Relaxed structures: SrSiV2O8

Films of SrSiV2O8 were cut with (10-10) or (11-20) faces. Each has the bulk's composition, and bare surfaces. The in-plane lattice was held at the bulk's, and all atoms relaxed.

SrSiV2O8 (P-3), relaxed in LDA+U (SIESTA):
{"group": "P-3", "cell": {"a": 5.029, "c": 6.644}, "sites": [["O", "2d", "1/3", "2/3", 0.0215], ["O", "6g", 0.0505, 0.302, 0.3404], ["Si", "1b", 0, 0, 0.5], ["Sr", "1a", 0, 0, 0], ["V", "2d", "1/3", "2/3", 0.2706]]}

The (10-10) surface of SrSiV2O8 (P-3), 9.2 Å film, relaxed in PBEsol (our DFT code):
24
Lattice="5.2927 0 0 0 6.5567 0 0 0 20.6392" pbc="T T F"
O 0.864 2.928 4.697
V 0.873 3.015 6.27
O 2.059 4.255 6.842
O 4.49 2.932 6.864
O 2.007 1.85 6.975
Si 3.087 3.138 7.725
Sr 2.04 6.335 8.373
O 3.561 4.479 8.736
O 3.204 2.058 9.046
O 0.881 4.031 9.227
O 0.005 6.447 9.729
V 4.902 4.812 9.847
V 3.037 1.744 10.792
O 2.641 0.109 10.91
O 1.766 2.526 11.412
O 4.735 4.499 11.593
O 4.378 2.078 11.903
Sr 0.606 0.222 12.266
Si 4.852 3.419 12.914
O 0.639 4.707 13.664
O 0.587 2.302 13.797
O 3.449 3.625 13.775
V 1.773 3.542 14.369
O 1.782 3.629 15.942

The (10-10) surface of SrSiV2O8 (P-3), 9.2 Å film, relaxed in r2SCAN (our DFT code):
24
Lattice="5.2904 0 0 0 6.5985 0 0 0 20.6392" pbc="T T F"
O 0.867 2.958 4.691
V 0.875 3.035 6.26
O 2.063 4.264 6.848
O 4.488 2.956 6.861
O 2.01 1.876 6.97
Si 3.096 3.155 7.726
Sr 2.051 6.379 8.354
O 3.555 4.492 8.74
O 3.212 2.076 9.038
O 0.869 4.045 9.237
O 5.286 6.466 9.721
V 4.895 4.832 9.85
V 3.04 1.767 10.789
O 2.65 0.132 10.918
O 1.776 2.553 11.402
O 4.723 4.522 11.601
O 4.381 2.106 11.9
Sr 0.595 0.219 12.285
Si 4.84 3.443 12.913
O 0.635 4.723 13.669
O 0.582 2.334 13.791
O 3.448 3.642 13.778
V 1.77 3.563 14.379
O 1.778 3.641 15.948

The (11-20) surface of SrSiV2O8 (P-3), 7.9 Å film, relaxed in PBEsol (our DFT code):
36
Lattice="6.5567 0 0 0 9.1672 0 0 0 20.7605" pbc="T T F"
O 1.893 4.29 6.546
O 4.291 4.991 6.659
O 0.348 7.746 7.236
Sr 6.456 4.99 7.561
O 3.583 2.707 7.718
Si 3.081 4.495 7.663
V 1.905 7.862 7.68
V 4.7 1.499 7.768
O 6.185 2.116 7.785
O 2.496 6.36 7.93
O 1.859 4.029 8.972
O 4.495 0.388 9.101
O 4.206 4.877 9.081
O 2.052 8.868 9.092
O 6.23 6.48 9.884
V 4.685 6.013 10.288
O 3.779 7.501 10.343
Sr 0 0 10.38
Si 3.278 0 10.38
O 2.778 1.666 10.417
V 1.871 3.154 10.472
O 0.326 2.687 10.877
O 4.505 0.299 11.669
O 2.351 4.29 11.68
O 2.062 8.779 11.659
O 4.698 5.139 11.789
O 4.061 2.808 12.83
O 2.973 6.46 13.043
O 0.371 7.051 12.975
V 1.857 7.668 12.993
V 4.651 1.306 13.081
Si 3.476 4.672 13.097
Sr 0.101 4.177 13.199
O 6.209 1.421 13.524
O 2.266 4.176 14.102
O 4.663 4.877 14.215

The (11-20) surface of SrSiV2O8 (P-3), 7.9 Å film, relaxed in r2SCAN (our DFT code):
36
Lattice="6.5985 0 0 0 9.1632 0 0 0 20.7605" pbc="T T F"
O 1.911 4.285 6.543
O 4.293 5.013 6.675
O 0.347 7.794 7.243
Sr 6.49 4.975 7.561
O 3.615 2.702 7.694
Si 3.094 4.477 7.655
V 1.902 7.864 7.694
V 4.746 1.51 7.794
O 6.229 2.125 7.836
O 2.451 6.353 7.952
O 1.881 4.001 8.964
O 4.516 0.374 9.1
O 4.207 4.864 9.089
O 2.073 8.882 9.094
O 6.233 6.479 9.874
V 4.691 6.009 10.285
O 3.772 7.493 10.339
Sr 0 0 10.38
Si 3.299 0 10.38
O 2.826 1.671 10.422
V 1.907 3.154 10.476
O 0.366 2.685 10.887
O 4.526 0.281 11.666
O 2.391 4.299 11.672
O 2.082 8.789 11.66
O 4.717 5.162 11.797
O 4.148 2.81 12.808
O 0.369 7.038 12.924
V 1.853 7.653 12.967
V 4.696 1.299 13.067
Si 3.505 4.687 13.105
O 2.983 6.461 13.067
Sr 0.108 4.188 13.2
O 6.252 1.369 13.518
O 2.305 4.15 14.086
O 4.687 4.878 14.217
